Computed properties of Sc2ZrNiCu2Al2Ga (Amm2)

Sc2ZrNiCu2Al2Ga was built from Sc2ZrNiCu2Al3 (Amm2) by replacing 33.3% of the Al by Ga in an ordered pattern.

We optimised the atoms and lattice with plane-wave r2SCAN, keeping the symmetry. For comparison we relaxed it with the hybrid HSE06, PBEsol and the machine-learned potential PET-OMat-S.

Computing times, on virtual CPUs of a shared AMD EPYC server
Method | k-points | One run
r2SCAN | 9×5×5 | 86 s on 1 CPU
PBEsol | 9×5×5 | 59 s on 1 CPU
r2SCAN (second run) | 9×5×5 | 69 s on 1 CPU
HSE06 | 9×5×5 | 1.9 min on 6 CPUs
PET-OMat-S | n/a | under 1 s on 1 CPU
One run is the wall time to compute the 9-atom cell from scratch, at fixed geometry with those k-points, plus any analysis of its bands, orbitals and charges, which differs between methods.

r2SCAN: This metal's shear constants change too much with the k-mesh or smearing to give. The properties listed below are for a state with no moment on Ni. HSE06 tends to make a metal's bands too wide and its moments too large, so a GGA is often nearer to measurement. The density of states is a broadened average over interpolated bands, and can be 20% or more from the value at the Fermi level itself. A review of the runs doubts the shear modulus from PET-OMat-S, as this method may have relaxed the cell to another structure than the given one.

The crystal is orthorhombic, Amm2 (No. 38), with a = 3.531 Å, b = 11.930 Å, c = 6.888 Å. Its sites are Ga 2b (1/2, 0, 0.049); Al 4e (1/2, 0.3779, 0.169); Sc 4d (0, 0.2986, 0.499); Ni 2a (0, 0, 0.796); Cu 4e (1/2, 0.1692, 0.297); Zr 2a (0, 0, 0.386).

Property | Method and value
Formation energy (eV/atom) | r2SCAN gives −0.570, HSE06 gives −0.570, PBEsol gives −0.552, PET-OMat-S gives −0.529
Volume per atom (Å³) | r2SCAN gives 16.12, HSE06 gives 16.25, PBEsol gives 15.83, PET-OMat-S gives 16.41
Bulk modulus (GPa) | r2SCAN gives 119, PBEsol gives 120, PET-OMat-S gives 105
Density of states within 0.4 eV of E_F (states/eV per atom) | r2SCAN gives 0.52, HSE06 gives 0.40, PBEsol gives 0.57
Shear modulus (GPa) | PBEsol gives 57, PET-OMat-S gives 45
Debye temperature from elasticity (K) | PBEsol gives 419, PET-OMat-S gives 375

It has no band gap in r2SCAN. It has none in HSE06 either.

At 0 K, PBEsol finds no imaginary vibration at the zone centre.